Relaxed structures: SrMgZnAl

In SrMgZnAl at 1.5 GPa, every Sr atom was replaced by Y or Eu. Each began in the structure of SrMgZnAl, and the atoms and the lattice relaxed at 1.5 GPa within its symmetry.

SrMgZnAl (F-43m), at 1.5 GPa, relaxed in PBEsol (VASP):
{"group": "F-43m", "cell": {"a": 7.059}, "sites": [["Al", "4d", 0.25, 0.25, 0.75], ["Mg", "4b", 0, 0, 0.5], ["Sr", "4a", 0, 0, 0], ["Zn", "4c", 0.25, 0.25, 0.25]]}

SrMgZnAl (F-43m), at 1.5 GPa, relaxed in LDA+U (our DFT code):
{"group": "F-43m", "cell": {"a": 6.963}, "sites": [["Al", "4d", 0.25, 0.25, 0.75], ["Mg", "4b", 0, 0, 0.5], ["Sr", "4a", 0, 0, 0], ["Zn", "4c", 0.25, 0.25, 0.25]]}

SrMgZnAl (F-43m), at 1.5 GPa, relaxed in mBEEF (VASP):
{"group": "F-43m", "cell": {"a": 7.159}, "sites": [["Al", "4d", 0.25, 0.25, 0.75], ["Mg", "4b", 0, 0, 0.5], ["Sr", "4a", 0, 0, 0], ["Zn", "4c", 0.25, 0.25, 0.25]]}

YMgZnAl (F-43m), at 1.5 GPa, relaxed in PBEsol (VASP):
{"group": "F-43m", "cell": {"a": 6.776}, "sites": [["Al", "4d", 0.25, 0.25, 0.75], ["Mg", "4b", 0, 0, 0.5], ["Y", "4a", 0, 0, 0], ["Zn", "4c", 0.25, 0.25, 0.25]]}

YMgZnAl (F-43m), at 1.5 GPa, relaxed in LDA+U (our DFT code):
{"group": "F-43m", "cell": {"a": 6.697}, "sites": [["Al", "4d", 0.25, 0.25, 0.75], ["Mg", "4b", 0, 0, 0.5], ["Y", "4a", 0, 0, 0], ["Zn", "4c", 0.25, 0.25, 0.25]]}

YMgZnAl (F-43m), at 1.5 GPa, relaxed in r2SCAN (our DFT code):
{"group": "F-43m", "cell": {"a": 6.828}, "sites": [["Al", "4d", 0.25, 0.25, 0.75], ["Mg", "4b", 0, 0, 0.5], ["Y", "4a", 0, 0, 0], ["Zn", "4c", 0.25, 0.25, 0.25]]}

YMgZnAl (F-43m), at 1.5 GPa, relaxed in HSE06 (our DFT code):
{"group": "F-43m", "cell": {"a": 6.852}, "sites": [["Al", "4d", 0.25, 0.25, 0.75], ["Mg", "4b", 0, 0, 0.5], ["Y", "4a", 0, 0, 0], ["Zn", "4c", 0.25, 0.25, 0.25]]}

EuMgZnAl (F-43m), at 1.5 GPa, spin-polarized, relaxed in PBEsol (VASP):
{"group": "F-43m", "cell": {"a": 6.868}, "sites": [["Al", "4d", 0.25, 0.25, 0.75], ["Eu", "4a", 0, 0, 0], ["Mg", "4b", 0, 0, 0.5], ["Zn", "4c", 0.25, 0.25, 0.25]]}

EuMgZnAl (F-43m), at 1.5 GPa, spin-polarized, relaxed in LDA+U (our DFT code):
{"group": "F-43m", "cell": {"a": 6.831}, "sites": [["Al", "4d", 0.25, 0.25, 0.75], ["Eu", "4a", 0, 0, 0], ["Mg", "4b", 0, 0, 0.5], ["Zn", "4c", 0.25, 0.25, 0.25]]}

EuMgZnAl (F-43m), at 1.5 GPa, spin-polarized, relaxed in r2SCAN (our DFT code):
{"group": "F-43m", "cell": {"a": 6.955}, "sites": [["Al", "4d", 0.25, 0.25, 0.75], ["Eu", "4a", 0, 0, 0], ["Mg", "4b", 0, 0, 0.5], ["Zn", "4c", 0.25, 0.25, 0.25]]}

EuMgZnAl (F-43m), at 1.5 GPa, spin-polarized, relaxed in mBEEF (VASP):
{"group": "F-43m", "cell": {"a": 6.948}, "sites": [["Al", "4d", 0.25, 0.25, 0.75], ["Eu", "4a", 0, 0, 0], ["Mg", "4b", 0, 0, 0.5], ["Zn", "4c", 0.25, 0.25, 0.25]]}

EuMgZnAl (F-43m), at 1.5 GPa, spin-polarized, relaxed in HSE06 (our DFT code):
{"group": "F-43m", "cell": {"a": 7.036}, "sites": [["Al", "4d", 0.25, 0.25, 0.75], ["Eu", "4a", 0, 0, 0], ["Mg", "4b", 0, 0, 0.5], ["Zn", "4c", 0.25, 0.25, 0.25]]}
